Computed properties of AuSnCo6In4 (P3m1)

This crystal was built from AuAgCu6In4 (P3m1; itself made from Cu2In by substitution) by replacing Cu by Co, then replacing Ag by Sn.

The geometry is from r2SCAN (VASP, 450 eV cutoff) under symmetry constraints. Values from PBEsol (VASP) follow a separate relaxation.

Computing times, on virtual CPUs of a shared Intel Xeon server
Method | k-points | One run
r2SCAN (VASP) | 9×9×3 | not given
r2SCAN (GPAW) | 9×9×3 | 25 min on 8 CPUs
PBEsol (VASP) | 9×9×3 | not given
PBEsol+DMFT (w2dynamics) | 10×10×4 | not given
One run is the wall time to compute the 12-atom cell from scratch, at fixed geometry with those k-points, plus any analysis of its bands, orbitals and charges, which differs between methods. DMFT's k-points and times are for primitive cells, which can have fewer atoms, and one run covers its bands and all the iterations of its loop.

An atom moved by 1.0 Å as the cell relaxed, so its bonds may not be those that it was built with. A machine-learned potential finds that this structure, once disturbed, distorts and gains at least 90 meV per atom. r2SCAN tends to overstate a metal's moments. Bulk AuSnCo6In4 was computed with parallel spins. At its relaxed geometry under PBEsol, one antiparallel start ends about 70 meV per magnetic atom higher, and no other order was tried. That test may not hold for r2SCAN, which finds much larger moments.

Property | Method and value
Formation energy (eV/atom) | r2SCAN gives 0.200, PBEsol gives 0.190
Spin moment per atom (μB) | r2SCAN gives 0.75, PBEsol gives 0.52
Volume per atom (Å³) | r2SCAN gives 16.42, PBEsol gives 15.78

It has no band gap in r2SCAN, and the states at the Fermi level are mainly Co d. Dynamical mean-field theory (PBEsol+DMFT in w2dynamics; U = 7.3 eV and J = 0.88 eV on Co d) describes the paramagnet at 600 K. Such results depend on U and J. The paramagnet is a metal whose quasiparticles are damped, so its mass enhancement is rough. It has a mass enhancement of 2.0 and unscreened d moments of up to 1.8 μB.

At 0 K, the machine-learned potential MACE-MPA-0 finds a vibration that is very soft or unstable. In r2SCAN it is unstable against its elements.

data_AuSnCo6In4
_symmetry_space_group_name_H-M 'P3m1'
_symmetry_Int_Tables_number 156
_cell_length_a 4.299
_cell_length_b 4.299
_cell_length_c 12.315
_cell_angle_alpha 90
_cell_angle_beta 90
_cell_angle_gamma 120
loop_
_atom_site_label
_atom_site_fract_x
_atom_site_fract_y
_atom_site_fract_z
Co1 0.3333 0.6667 0.0413
Co2 0.3333 0.6667 0.2453
Co3 0 0 0.1739
Co4 0.6667 0.3333 0.3177
Co5 0.3333 0.6667 0.4522
Co6 0.3333 0.6667 0.8522
Sn1 0.6667 0.3333 0.7857
In1 0 0 0.3814
In2 0.6667 0.3333 0.1081
In3 0 0 0.9486
In4 0.6667 0.3333 0.5408
Au1 0 0 0.6528